Relaxed structures: Pb5Cd2Se2Te5

In Pb5Cd2Se2Te5, one Te atom in 15 (site 2 of 5) was replaced by P, Br or Sb. All runs used one cell of 42 atoms, in which the atoms and the lattice relaxed.

Pb5Cd2Se2Te5 (Cm), relaxed in PBEsol:
{"group": "Cm", "cell": {"a": 7.626, "b": 4.398, "c": 25.196, "beta": 95.71}, "sites": [["Cd", "2a", 0.4278, 0.5, 0.7809], ["Cd", "2a", 0.4982, 0, 0.4953], ["Pb", "2a", 0.0709, 0, 0.2147], ["Pb", "2a", 0.1423, 0.5, 0.9243], ["Pb", "2a", 0.2128, 0, 0.6378], ["Pb", "2a", 0.2889, 0.5, 0.3694], ["Pb", "2a", 0.3599, 0, 0.0786], ["Se", "2a", 0.144, 0, 0.4383], ["Se", "2a", 0.215, 0.5, 0.1464], ["Te", "2a", 0.0007, 0, 0.001], ["Te", "2a", 0.0727, 0.5, 0.716], ["Te", "2a", 0.2832, 0, 0.8457], ["Te", "2a", 0.3539, 0.5, 0.5596], ["Te", "2a", 0.4295, 0, 0.292]]}

P substituting for Te (site 2 of 5) in Pb5Cd2Se2Te5 (Cm), 1 in 15, relaxed in PBEsol:
42
Lattice="-6.5599 3.7422 0.025 -0.0391 -7.5521 0.025 2.0573 1.1878 25.0196" pbc="T T T"
Pb -0.077 -5.068 1.925
Pb -2.254 -1.302 1.851
Pb -4.427 2.467 1.925
Se -0.064 -2.539 3.622
Se -2.231 1.214 3.622
Se -4.438 -2.562 3.653
Pb -0.029 -0.017 5.334
Pb -2.242 -3.806 5.356
Pb -4.417 -0.038 5.356
Te -0.034 -5.042 7.309
Te -2.213 -1.278 7.304
Te -4.384 2.491 7.309
Pb -0.015 -2.517 9.249
Pb -2.187 1.245 9.249
Pb -4.401 -2.541 9.276
Se -2.182 -3.778 11.005
Se -4.363 -0.001 11.005
Se 0.022 0.013 10.988
Cd -2.215 -1.279 12.442
Cd -0.05 -5.04 12.453
Cd -4.39 2.476 12.453
Te -4.386 -2.532 14.056
Te -0.016 -2.507 14.061
Te -2.179 1.24 14.061
Pb -2.254 -3.814 16.061
Pb -4.43 -0.045 16.061
Pb -0.012 -0.007 16.084
Te -2.169 -1.252 17.925
Te -0.035 -5.004 17.984
Te -4.351 2.471 17.984
Cd -0.179 -2.398 19.777
Cd -2.166 1.044 19.777
Cd -4.943 -2.854 19.916
Te -2.456 -3.904 21.146
Te -4.609 -0.175 21.146
P -0.285 -0.165 21.246
Pb -2.27 -1.311 23.037
Pb 1.818 -1.297 22.993
Pb -0.214 2.223 22.993
Te -0.226 -2.699 24.983
Te -2.45 1.153 24.983
Te 2.015 1.163 24.956

Br substituting for Te (site 2 of 5) in Pb5Cd2Se2Te5 (Cm), 1 in 15, relaxed in PBEsol:
42
Lattice="-6.5952 3.7834 0.0072 -0.0211 -7.6033 0.0072 2.1645 1.2497 25.1585" pbc="T T T"
Te -2.226 -3.823 0.011
Te -4.424 -0.016 0.011
Te -0.007 -0.004 0.006
Pb -0.017 -5.072 2.01
Pb -2.215 -1.279 2.033
Pb -4.401 2.521 2.01
Se -4.405 -2.543 3.669
Se -0.017 -2.53 3.661
Se -2.199 1.25 3.661
Pb -2.22 -3.815 5.437
Pb -4.414 -0.015 5.437
Pb -0.01 -0.006 5.433
Te -0.005 -5.065 7.333
Te -2.203 -1.272 7.331
Te -4.389 2.528 7.333
Pb -4.417 -2.55 9.333
Pb -0.016 -2.544 9.322
Pb -2.211 1.258 9.322
Se -2.187 -3.796 10.992
Se -4.381 0.004 10.992
Se 0.01 0.006 10.998
Cd -0.046 -5.097 12.488
Cd -2.221 -1.282 12.481
Cd -4.437 2.509 12.488
Te -4.418 -2.551 14.1
Te -0.038 -2.588 14.111
Te -2.26 1.261 14.111
Pb -0.022 -0.013 15.985
Pb -2.239 -3.826 16.073
Pb -4.433 -0.026 16.073
Te -0.039 -5.166 18.027
Te -2.136 -1.233 18.048
Te -4.493 2.549 18.027
Cd -4.342 -2.507 19.546
Cd -0.036 -2.647 19.568
Cd -2.311 1.292 19.568
Te -2.276 -3.848 21.287
Te -4.471 -0.047 21.287
Br -0.076 -0.044 21.418
Pb -0.064 -5.043 23.282
Pb -2.312 -1.335 23.299
Pb -4.399 2.466 23.282

Sb substituting for Te (site 2 of 5) in Pb5Cd2Se2Te5 (Cm), 1 in 15, relaxed in PBEsol:
42
Lattice="-6.5823 3.7838 0.0058 -0.0143 -7.5923 0.0058 2.1659 1.2505 25.0953" pbc="T T T"
Te -2.212 -3.854 0.019
Te -6.587 -3.803 0.023
Te -4.443 0.011 0.019
Pb -2.208 -1.275 1.907
Pb -0.016 -5.069 1.958
Pb -4.398 2.52 1.958
Se -4.397 -2.539 3.69
Se -0.023 -2.53 3.681
Se -2.202 1.244 3.681
Pb -2.207 -3.803 5.376
Pb -4.397 -0.009 5.376
Pb 0 0 5.37
Te -0.01 -5.061 7.345
Te -2.2 -1.27 7.342
Te -4.388 2.522 7.345
Pb -4.398 -2.539 9.273
Pb -0.002 -2.528 9.267
Pb -2.19 1.262 9.267
Se -2.196 -3.796 11.031
Se -4.386 -0.004 11.031
Se 0.006 0.003 11.014
Cd -0.016 -5.063 12.429
Cd -2.214 -1.278 12.439
Cd -4.392 2.517 12.429
Te -4.43 -2.557 14.083
Te -0.017 -2.519 14.065
Te -2.19 1.245 14.065
Pb -2.218 -3.808 16.022
Pb -4.407 -0.016 16.022
Pb -0.022 -0.013 16.052
Te -0.017 -5.023 17.974
Te -2.255 -1.302 17.995
Te -4.358 2.497 17.974
Cd -0.038 -2.544 19.647
Cd -2.222 1.239 19.647
Cd -4.46 -2.575 19.667
Sb -0.058 -0.033 21.139
Te -2.257 -3.829 21.277
Te -4.444 -0.04 21.277
Pb -0.054 -5.173 23.139
Pb -4.507 2.54 23.139
Pb -2.161 -1.247 23.151
